Relaxed structures: Be4Se3S

In Be4Se3S, every S atom was replaced by O or Te. Each began in the structure of Be4Se3S, and the atoms and the lattice relaxed within its symmetry.

Be4Se3S (Amm2), relaxed in r2SCAN (our DFT code):
{"group": "Amm2", "cell": {"a": 3.615, "b": 8.8, "c": 8.672}, "sites": [["Be", "2a", 0, 0, 0.1789], ["Be", "2a", 0, 0, 0.832], ["Be", "4e", 0.5, 0.1645, 0.4932], ["S", "2b", 0.5, 0, 0.3097], ["Se", "2b", 0.5, 0, 0.6899], ["Se", "4d", 0, 0.1921, 0.0016]]}

Be4Se3S (Amm2), relaxed in r2SCAN-L (VASP):
{"group": "Amm2", "cell": {"a": 3.612, "b": 8.803, "c": 8.671}, "sites": [["Be", "2a", 0, 0, 0.1798], ["Be", "2a", 0, 0, 0.8314], ["Be", "4e", 0.5, 0.1649, 0.4929], ["S", "2b", 0.5, 0, 0.3101], ["Se", "2b", 0.5, 0, 0.6894], ["Se", "4d", 0, 0.1917, 0.0017]]}

Be4Se3S (Amm2), relaxed in r2SCAN+D3(BJ) (our DFT code):
{"group": "Amm2", "cell": {"a": 3.6, "b": 8.746, "c": 8.614}, "sites": [["Be", "2a", 0, 0, 0.1786], ["Be", "2a", 0, 0, 0.8323], ["Be", "4e", 0.5, 0.1642, 0.493], ["S", "2b", 0.5, 0, 0.3091], ["Se", "2b", 0.5, 0, 0.6905], ["Se", "4d", 0, 0.1927, 0.0017]]}

Be4Se3O (Amm2), unstable to distortion according to a learned potential, relaxed in PBEsol (our DFT code):
{"group": "Amm2", "cell": {"a": 3.441, "b": 8.485, "c": 8.019}, "sites": [["Be", "2a", 0, 0, 0.2144], ["Be", "2a", 0, 0, 0.8371], ["Be", "4e", 0.5, 0.1451, 0.4644], ["O", "2b", 0.5, 0, 0.3177], ["Se", "2b", 0.5, 0, 0.6875], ["Se", "4d", 0, 0.1982, 0.0073]]}

Be4Se3O (Amm2), unstable to distortion according to a learned potential, relaxed in r2SCAN-L (VASP):
{"group": "Amm2", "cell": {"a": 3.461, "b": 8.543, "c": 8.074}, "sites": [["Be", "2a", 0, 0, 0.2119], ["Be", "2a", 0, 0, 0.8363], ["Be", "4e", 0.5, 0.1453, 0.4656], ["O", "2b", 0.5, 0, 0.3197], ["Se", "2b", 0.5, 0, 0.6875], ["Se", "4d", 0, 0.1976, 0.0067]]}

Be4Se3O (Amm2), unstable to distortion according to a learned potential, relaxed in r2SCAN+D3(BJ) (our DFT code):
{"group": "Amm2", "cell": {"a": 3.445, "b": 8.494, "c": 8.007}, "sites": [["Be", "2a", 0, 0, 0.2121], ["Be", "2a", 0, 0, 0.8373], ["Be", "4e", 0.5, 0.1447, 0.4649], ["O", "2b", 0.5, 0, 0.3185], ["Se", "2b", 0.5, 0, 0.6881], ["Se", "4d", 0, 0.1986, 0.0071]]}

Be4TeSe3 (Amm2), relaxed in r2SCAN-L (VASP):
{"group": "Amm2", "cell": {"a": 3.756, "b": 8.961, "c": 9.218}, "sites": [["Be", "2a", 0, 0, 0.1547], ["Be", "2a", 0, 0, 0.8292], ["Be", "4e", 0.5, 0.1761, 0.5097], ["Se", "2b", 0.5, 0, 0.6928], ["Se", "4d", 0, 0.189, 0.9977], ["Te", "2b", 0.5, 0, 0.3086]]}
